Pt2TeSeS2 (P21)

This crystal was modelled from Pd2TeSeS2 (P21; itself made from PdSeS by substitution) by replacing Pd by Pt.

Our DFT code relaxed the cell in PBEsol, with our DFT code's soft PAW datasets, plane waves to 420 eV, Gaussian smearing of 0.1 eV. That geometry also served for r2SCAN (VASP). A copy was also relaxed with the machine-learned potential PET-OMat-S.

Computing times, on virtual CPUs of a shared Intel Xeon (Granite Rapids) server
Method | k-points | One run
PBEsol (our DFT code) | 6×4×6 | 3.6 min on 2 CPUs
r2SCAN (VASP) | 6×4×6 | not given
PET-OMat-S | n/a | under 1 s on 1 CPU
One run is the wall time to compute the 12-atom cell from scratch, at fixed geometry with those k-points, plus any analysis of its bands, orbitals and charges, which differs between methods.

An atom moved by 0.8 Å as the cell relaxed, so its bonds may not be those that it was built with. Spin-orbit coupling is left out of the properties listed below, though the crystal holds Pt and Te. The formation energy's elemental references include the S8 molecule. In PBEsol, the conduction edge lies off the points of symmetry and was only roughly located, which at times puts the electron mass 10% or more off.

The crystal is monoclinic (P21). Its primitive cell in extended XYZ format, in Å:
12
Lattice="5.6136 0 -0.0079 0 8.1635 0 -0.0075 0 5.7887" pbc="T T T"
S 1.392 7.447 1.329
S 4.212 0.545 2.801
S 1.394 4.627 2.98
S 4.214 3.366 4.452
Se 2.931 7.421 4.225
Se 2.675 3.34 1.555
Pt 2.083 4.056 5.097
Pt 4.868 4.047 2.33
Pt 0.738 8.129 3.45
Pt 3.523 8.138 0.683
Te 0.163 0.973 5.734
Te 5.443 5.055 0.047

At 0 K, PET-OMat-S finds a vibration that is very soft or unstable.

Band gap (eV): PBEsol gives 0.92, r2SCAN gives 1.16
Formation energy (eV/atom): PBEsol gives −0.299, PET-OMat-S gives −0.288
Volume per atom (Å³): PBEsol gives 22.11, PET-OMat-S gives 25.12
Harmonic-mean electron mass (m_e): PBEsol gives 0.541

In PBEsol the gap is indirect; the valence edge is mainly S p and Pt d.